Relaxed structures: Al3PAsSb

In Al3PAsSb, every As atom was replaced by N or Bi. Each began in the structure of Al3PAsSb, and the atoms and the lattice relaxed within its symmetry.

Al3PAsSb (P3m1), relaxed in LDA (GPAW):
{"group": "P3m1", "cell": {"a": 4.044, "c": 19.873}, "sites": [["Al", "1a", 0, 0, 0.5148], ["Al", "1a", 0, 0, 0.993], ["Al", "1b", "1/3", "2/3", 0.1465], ["Al", "1b", "1/3", "2/3", 0.6769], ["Al", "1c", "2/3", "1/3", 0.3309], ["Al", "1c", "2/3", "1/3", 0.8394], ["As", "1a", 0, 0, 0.6375], ["As", "1b", "1/3", "2/3", 0.7998], ["P", "1a", 0, 0, 0.1118], ["P", "1c", "2/3", "1/3", 0.9581], ["Sb", "1b", "1/3", "2/3", 0.2787], ["Sb", "1c", "2/3", "1/3", 0.4625]]}

Al3PAsSb (P3m1), relaxed in N12 (VASP):
{"group": "P3m1", "cell": {"a": 4.034, "c": 19.858}, "sites": [["Al", "1a", 0, 0, 0.516], ["Al", "1a", 0, 0, 0.9923], ["Al", "1b", "1/3", "2/3", 0.1451], ["Al", "1b", "1/3", "2/3", 0.6778], ["Al", "1c", "2/3", "1/3", 0.3307], ["Al", "1c", "2/3", "1/3", 0.8399], ["As", "1a", 0, 0, 0.6385], ["As", "1b", "1/3", "2/3", 0.8003], ["P", "1a", 0, 0, 0.1107], ["P", "1c", "2/3", "1/3", 0.9579], ["Sb", "1b", "1/3", "2/3", 0.2778], ["Sb", "1c", "2/3", "1/3", 0.4629]]}

Al3PAsSb (P3m1), relaxed in r2SCAN+D4 (VASP):
{"group": "P3m1", "cell": {"a": 4.067, "c": 20.004}, "sites": [["Al", "1a", 0, 0, 0.5156], ["Al", "1a", 0, 0, 0.9929], ["Al", "1b", "1/3", "2/3", 0.146], ["Al", "1b", "1/3", "2/3", 0.6771], ["Al", "1c", "2/3", "1/3", 0.3311], ["Al", "1c", "2/3", "1/3", 0.8393], ["As", "1a", 0, 0, 0.6379], ["As", "1b", "1/3", "2/3", 0.7997], ["P", "1a", 0, 0, 0.1112], ["P", "1c", "2/3", "1/3", 0.9577], ["Sb", "1b", "1/3", "2/3", 0.2785], ["Sb", "1c", "2/3", "1/3", 0.463]]}

Al3PAsSb (P3m1), relaxed in PBE0 (VASP):
{"group": "P3m1", "cell": {"a": 4.072, "c": 20.058}, "sites": [["Al", "1a", 0, 0, 0.5153], ["Al", "1a", 0, 0, 0.9929], ["Al", "1b", "1/3", "2/3", 0.1462], ["Al", "1b", "1/3", "2/3", 0.6771], ["Al", "1c", "2/3", "1/3", 0.331], ["Al", "1c", "2/3", "1/3", 0.8395], ["As", "1a", 0, 0, 0.6377], ["As", "1b", "1/3", "2/3", 0.7997], ["P", "1a", 0, 0, 0.1112], ["P", "1c", "2/3", "1/3", 0.9577], ["Sb", "1b", "1/3", "2/3", 0.2786], ["Sb", "1c", "2/3", "1/3", 0.4629]]}

Al3PAsSb (P3m1), relaxed in HSE06 (our DFT code):
{"group": "P3m1", "cell": {"a": 4.08, "c": 20.055}, "sites": [["Al", "1a", 0, 0, 0.515], ["Al", "1a", 0, 0, 0.993], ["Al", "1b", "1/3", "2/3", 0.1464], ["Al", "1b", "1/3", "2/3", 0.677], ["Al", "1c", "2/3", "1/3", 0.3309], ["Al", "1c", "2/3", "1/3", 0.8395], ["As", "1a", 0, 0, 0.6376], ["As", "1b", "1/3", "2/3", 0.7997], ["P", "1a", 0, 0, 0.1115], ["P", "1c", "2/3", "1/3", 0.9579], ["Sb", "1b", "1/3", "2/3", 0.2788], ["Sb", "1c", "2/3", "1/3", 0.4628]]}

Al3PNSb (P3m1), relaxed in r2SCAN (our DFT code):
{"group": "P3m1", "cell": {"a": 3.758, "c": 18.983}, "sites": [["Al", "1a", 0, 0, 0.559], ["Al", "1a", 0, 0, 0.9735], ["Al", "1b", "1/3", "2/3", 0.1426], ["Al", "1b", "1/3", "2/3", 0.6826], ["Al", "1c", "2/3", "1/3", 0.3509], ["Al", "1c", "2/3", "1/3", 0.8053], ["N", "1a", 0, 0, 0.6569], ["N", "1b", "1/3", "2/3", 0.7804], ["P", "1a", 0, 0, 0.0989], ["P", "1c", "2/3", "1/3", 0.9296], ["Sb", "1b", "1/3", "2/3", 0.2824], ["Sb", "1c", "2/3", "1/3", 0.488]]}

Al3PNSb (P3m1), relaxed in PBEsol (our DFT code):
{"group": "P3m1", "cell": {"a": 3.693, "c": 19.263}, "sites": [["Al", "1a", 0, 0, 0.5635], ["Al", "1a", 0, 0, 0.9727], ["Al", "1b", "1/3", "2/3", 0.1411], ["Al", "1b", "1/3", "2/3", 0.6836], ["Al", "1c", "2/3", "1/3", 0.3527], ["Al", "1c", "2/3", "1/3", 0.8048], ["N", "1a", 0, 0, 0.6599], ["N", "1b", "1/3", "2/3", 0.7808], ["P", "1a", 0, 0, 0.0961], ["P", "1c", "2/3", "1/3", 0.9275], ["Sb", "1b", "1/3", "2/3", 0.2795], ["Sb", "1c", "2/3", "1/3", 0.4879]]}

Al3PNSb (P3m1), relaxed in HSE06 (our DFT code):
{"group": "P3m1", "cell": {"a": 3.752, "c": 18.954}, "sites": [["Al", "1a", 0, 0, 0.5589], ["Al", "1a", 0, 0, 0.9735], ["Al", "1b", "1/3", "2/3", 0.1431], ["Al", "1b", "1/3", "2/3", 0.6824], ["Al", "1c", "2/3", "1/3", 0.3509], ["Al", "1c", "2/3", "1/3", 0.8049], ["N", "1a", 0, 0, 0.6568], ["N", "1b", "1/3", "2/3", 0.7802], ["P", "1a", 0, 0, 0.099], ["P", "1c", "2/3", "1/3", 0.9294], ["Sb", "1b", "1/3", "2/3", 0.2828], ["Sb", "1c", "2/3", "1/3", 0.488]]}

Al3PNSb (P3m1), relaxed in LDA (CP2K):
{"group": "P3m1", "cell": {"a": 3.683, "c": 18.986}, "sites": [["Al", "1a", 0, 0, 0.5615], ["Al", "1a", 0, 0, 0.973], ["Al", "1b", "1/3", "2/3", 0.1418], ["Al", "1b", "1/3", "2/3", 0.6829], ["Al", "1c", "2/3", "1/3", 0.3522], ["Al", "1c", "2/3", "1/3", 0.8049], ["N", "1a", 0, 0, 0.6584], ["N", "1b", "1/3", "2/3", 0.7805], ["P", "1a", 0, 0, 0.0973], ["P", "1c", "2/3", "1/3", 0.9284], ["Sb", "1b", "1/3", "2/3", 0.2809], ["Sb", "1c", "2/3", "1/3", 0.4882]]}

Al3PBiSb (P3m1), relaxed in r2SCAN (our DFT code):
{"group": "P3m1", "cell": {"a": 4.242, "c": 20.869}, "sites": [["Al", "1a", 0, 0, 0.0032], ["Al", "1a", 0, 0, 0.4951], ["Al", "1b", "1/3", "2/3", 0.1482], ["Al", "1b", "1/3", "2/3", 0.6766], ["Al", "1c", "2/3", "1/3", 0.3216], ["Al", "1c", "2/3", "1/3", 0.858], ["Bi", "1a", 0, 0, 0.6261], ["Bi", "1b", "1/3", "2/3", 0.8071], ["P", "1a", 0, 0, 0.117], ["P", "1c", "2/3", "1/3", 0.9718], ["Sb", "1b", "1/3", "2/3", 0.276], ["Sb", "1c", "2/3", "1/3", 0.4494]]}

Al3PBiSb (P3m1), relaxed in PBEsol (our DFT code):
{"group": "P3m1", "cell": {"a": 4.23, "c": 20.822}, "sites": [["Al", "1a", 0, 0, 0.0036], ["Al", "1a", 0, 0, 0.4944], ["Al", "1b", "1/3", "2/3", 0.1472], ["Al", "1b", "1/3", "2/3", 0.677], ["Al", "1c", "2/3", "1/3", 0.3208], ["Al", "1c", "2/3", "1/3", 0.8595], ["Bi", "1a", 0, 0, 0.6256], ["Bi", "1b", "1/3", "2/3", 0.8075], ["P", "1a", 0, 0, 0.1175], ["P", "1c", "2/3", "1/3", 0.9731], ["Sb", "1b", "1/3", "2/3", 0.2751], ["Sb", "1c", "2/3", "1/3", 0.4486]]}

Al3PBiSb (P3m1), relaxed in LDA (GPAW):
{"group": "P3m1", "cell": {"a": 4.196, "c": 20.635}, "sites": [["Al", "1a", 0, 0, 0.0036], ["Al", "1a", 0, 0, 0.4946], ["Al", "1b", "1/3", "2/3", 0.1477], ["Al", "1b", "1/3", "2/3", 0.6767], ["Al", "1c", "2/3", "1/3", 0.3211], ["Al", "1c", "2/3", "1/3", 0.8587], ["Bi", "1a", 0, 0, 0.6256], ["Bi", "1b", "1/3", "2/3", 0.8071], ["P", "1a", 0, 0, 0.1177], ["P", "1c", "2/3", "1/3", 0.9727], ["Sb", "1b", "1/3", "2/3", 0.2756], ["Sb", "1c", "2/3", "1/3", 0.4489]]}

Al3PBiSb (P3m1), relaxed in N12 (VASP):
{"group": "P3m1", "cell": {"a": 4.198, "c": 20.714}, "sites": [["Al", "1a", 0, 0, 0.0041], ["Al", "1a", 0, 0, 0.4934], ["Al", "1b", "1/3", "2/3", 0.1468], ["Al", "1b", "1/3", "2/3", 0.6772], ["Al", "1c", "2/3", "1/3", 0.3202], ["Al", "1c", "2/3", "1/3", 0.8613], ["Bi", "1a", 0, 0, 0.6251], ["Bi", "1b", "1/3", "2/3", 0.8082], ["P", "1a", 0, 0, 0.1174], ["P", "1c", "2/3", "1/3", 0.9741], ["Sb", "1b", "1/3", "2/3", 0.2746], ["Sb", "1c", "2/3", "1/3", 0.4478]]}

Al3PBiSb (P3m1), relaxed in r2SCAN+D4 (VASP):
{"group": "P3m1", "cell": {"a": 4.23, "c": 20.832}, "sites": [["Al", "1a", 0, 0, 0.0035], ["Al", "1a", 0, 0, 0.4947], ["Al", "1b", "1/3", "2/3", 0.1479], ["Al", "1b", "1/3", "2/3", 0.6768], ["Al", "1c", "2/3", "1/3", 0.3213], ["Al", "1c", "2/3", "1/3", 0.8587], ["Bi", "1a", 0, 0, 0.6258], ["Bi", "1b", "1/3", "2/3", 0.8074], ["P", "1a", 0, 0, 0.117], ["P", "1c", "2/3", "1/3", 0.9723], ["Sb", "1b", "1/3", "2/3", 0.2756], ["Sb", "1c", "2/3", "1/3", 0.449]]}

Al3PBiSb (P3m1), relaxed in PBE0 (VASP):
{"group": "P3m1", "cell": {"a": 4.226, "c": 20.842}, "sites": [["Al", "1a", 0, 0, 0.0029], ["Al", "1a", 0, 0, 0.4956], ["Al", "1b", "1/3", "2/3", 0.1481], ["Al", "1b", "1/3", "2/3", 0.6767], ["Al", "1c", "2/3", "1/3", 0.3219], ["Al", "1c", "2/3", "1/3", 0.8578], ["Bi", "1a", 0, 0, 0.6263], ["Bi", "1b", "1/3", "2/3", 0.807], ["P", "1a", 0, 0, 0.1167], ["P", "1c", "2/3", "1/3", 0.9716], ["Sb", "1b", "1/3", "2/3", 0.2759], ["Sb", "1c", "2/3", "1/3", 0.4496]]}

Al3PBiSb (P3m1), relaxed in HSE06 (our DFT code):
{"group": "P3m1", "cell": {"a": 4.235, "c": 20.836}, "sites": [["Al", "1a", 0, 0, 0.003], ["Al", "1a", 0, 0, 0.4953], ["Al", "1b", "1/3", "2/3", 0.1482], ["Al", "1b", "1/3", "2/3", 0.6766], ["Al", "1c", "2/3", "1/3", 0.3218], ["Al", "1c", "2/3", "1/3", 0.8578], ["Bi", "1a", 0, 0, 0.6262], ["Bi", "1b", "1/3", "2/3", 0.807], ["P", "1a", 0, 0, 0.1169], ["P", "1c", "2/3", "1/3", 0.9717], ["Sb", "1b", "1/3", "2/3", 0.276], ["Sb", "1c", "2/3", "1/3", 0.4495]]}
